EuVO2S (P4/mmm)

EuVO2S was built from EuTiO2S (P4/mmm; itself made from EuTiO3 by substitution) by replacing Ti by V.

The geometry is from PBEsol (VASP, 520 eV cutoff) under symmetry constraints. Values from the machine-learned potential MACE-MPA-0 follow a separate relaxation.

Computing times, on virtual CPUs of a shared server
Method | k-points | One run
PBEsol (VASP) | 10×10×8 | 4.6 min on 4 CPUs
MACE-MPA-0 | n/a | under 1 s on 1 CPU
One run is the wall time to compute the 5-atom cell from scratch, at fixed geometry with those k-points, plus any analysis of its bands, orbitals and charges, which differs between methods.

A machine-learned potential finds that this structure, once disturbed, distorts and gains at least 177 meV per atom. The formation energy's elemental references include the S8 molecule. PBEsol: Without U the 4f levels lie too near the Fermi level. The spins were started parallel, and another order may lie lower.

The crystal is tetragonal (P4/mmm). Its primitive cell in fractional coordinates:
a, b, c = 3.843, 3.843, 4.669 Å; α, β, γ = 90°, 90°, 90°
O 0 0.5 0.5
O 0.5 0 0.5
S 0.5 0.5 0
V 0.5 0.5 0.5
Eu 0 0 0

At 0 K, MACE-MPA-0 finds it unstable, with imaginary vibration at the zone centre (down to 144i cm⁻¹).

Method | Formation energy (eV/atom) | Spin moment per atom (μB) | Volume per atom (Å³) | Bulk modulus (GPa)
PBEsol | −2.229 | 1.45 | 13.79 | n/a
MACE-MPA-0 | n/a | n/a | 15.58 | 112

It has no band gap in PBEsol, and the states at the Fermi level are mainly Eu f and V d.